Monoclinic PdAuAg4 from first principles

The starting structure is a calculated one from the Alexandria database (agm005742430).

Our DFT code relaxed the cell in r2SCAN, with our DFT code's soft PAW datasets, plane waves to 500 eV, Gaussian smearing of 0.1 eV. A copy was also relaxed with PBEsol (our DFT code) and the machine-learned potential PET-OMat-S.

Computing times, on virtual CPUs of a shared AMD EPYC server
Method | k-points | One run
r2SCAN (our DFT code) | 10×10×7 | 2 min on 1 CPU
r2SCAN (VASP) | 10×10×7 | not given
PBEsol (our DFT code) | 10×10×7 | 71 s on 1 CPU
HSE06 (our DFT code) | 10×10×7 | 59 s on 12 CPUs
PET-OMat-S | n/a | under 1 s on 1 CPU
One run is the wall time to compute the 6-atom cell from scratch, at fixed geometry with those k-points, plus any analysis of its bands, orbitals and charges, which differs between methods.

The density of states is a broadened average over interpolated bands, and can be 20% or more from the value at the Fermi level itself.

Monoclinic, C2/m (No. 12), with a = 9.063 Å, b = 4.114 Å, c = 5.712 Å, β = 108.2°
Pd 2a (0, 0, 0)
Ag 4i (0.333, 0, 0.164), 4i (0.665, 0, 0.330)
Au 2c (0, 0, 1/2)

At 0 K, PBEsol finds no imaginary vibration at the zone centre.

Property | Method and value
Formation energy (eV/atom) | r2SCAN gives −0.090, PBEsol gives −0.066, PET-OMat-S gives −0.081
Volume per atom (Å³) | r2SCAN gives 16.85, PBEsol gives 16.29, PET-OMat-S gives 17.31
Bulk modulus (GPa) | PBEsol gives 140, PET-OMat-S gives 104
Density of states at E_F (states/eV per atom) | r2SCAN gives 0.25, PBEsol gives 0.27
Shear modulus (GPa) | PBEsol gives 40, PET-OMat-S gives 29
Debye temperature from elasticity (K) | PBEsol gives 237, PET-OMat-S gives 205
Highest phonon at Γ (cm⁻¹) | PBEsol gives 185, PET-OMat-S gives 165

It has no band gap in r2SCAN. It has none in HSE06 either.